Crystal record: NbTi2SiC4 (P3m1)

The starting structure is that of SiC (P6_3mc), with 1/2 of the Si replaced by Ti and 1/4 of the Si replaced by Nb in one ordered arrangement.

Method
The geometry is from r2SCAN (VASP, 520 eV cutoff) under symmetry constraints. Single-point runs followed with the hybrid HSE06 (VASP) and RPA@r2SCAN (VASP). Values from PBEsol (VASP) follow a separate relaxation.

Computing times, on virtual CPUs of a shared Intel Xeon server
Method | k-points | One run
r2SCAN (VASP) | 14×14×4 | not given
r2SCAN (GPAW) | 14×14×4 | 4.8 min on 4 CPUs
PBEsol (VASP) | 14×14×4 | not given
SCAN (VASP) | 14×14×4 | not given
HSE06 (VASP) | 12×12×4 | not given
RPA@r2SCAN (VASP) | n/a | not given
One run is the wall time to compute the 8-atom cell from scratch, at fixed geometry with those k-points, plus any analysis of its bands, orbitals and charges, which differs between methods. HSE06 (VASP) takes its exact exchange from every second k-point along each axis. The RPA's time for a cell covers about twenty starts of its program, on the primitive cell and several k-meshes, which count as one run.

The formation energy's elemental references include diamond-cubic C. The RPA's numerical error is about 5 meV per atom in a crystal with a clear gap and 15 in one without, or at times three times that, so it doesn't resolve smaller differences. HSE06 tends to make a metal's bands too wide and its moments too large, so a GGA is often nearer to measurement. The density of states is a broadened average over interpolated bands, and can be 20% or more from the value at the Fermi level itself.

Structure
The crystal is trigonal (P3m1). Its primitive cell in extended XYZ format, in Å:
8
Lattice="3.2745 0 0 -1.6372 2.8358 0 0 0 10.9099" pbc="T T T"
C 1.637 0.945 8.071
C 0 1.891 2.758
C 0 0 5.614
C 0 0 10.86
Si 0 0 7.576
Ti 1.637 0.945 10.204
Ti 0 0 1.996
Nb 0 1.891 4.764

Properties
Method | Formation energy (eV/atom) | Volume per atom (Å³) | Density of states at E_F (states/eV per atom)
r2SCAN | −0.226 | 12.66 | 0.44
HSE06 | n/a | n/a | 0.36
PBEsol | −0.061 | 12.44 | 0.45
RPA@r2SCAN | −0.069 | n/a | n/a

It has no band gap in r2SCAN, and the states at the Fermi level are mainly Ti d and Nb d. It has none in HSE06 either.

Stability
At 0 K, the machine-learned potential MACE-MPA-0 finds no imaginary vibration in a supercell of 32 atoms.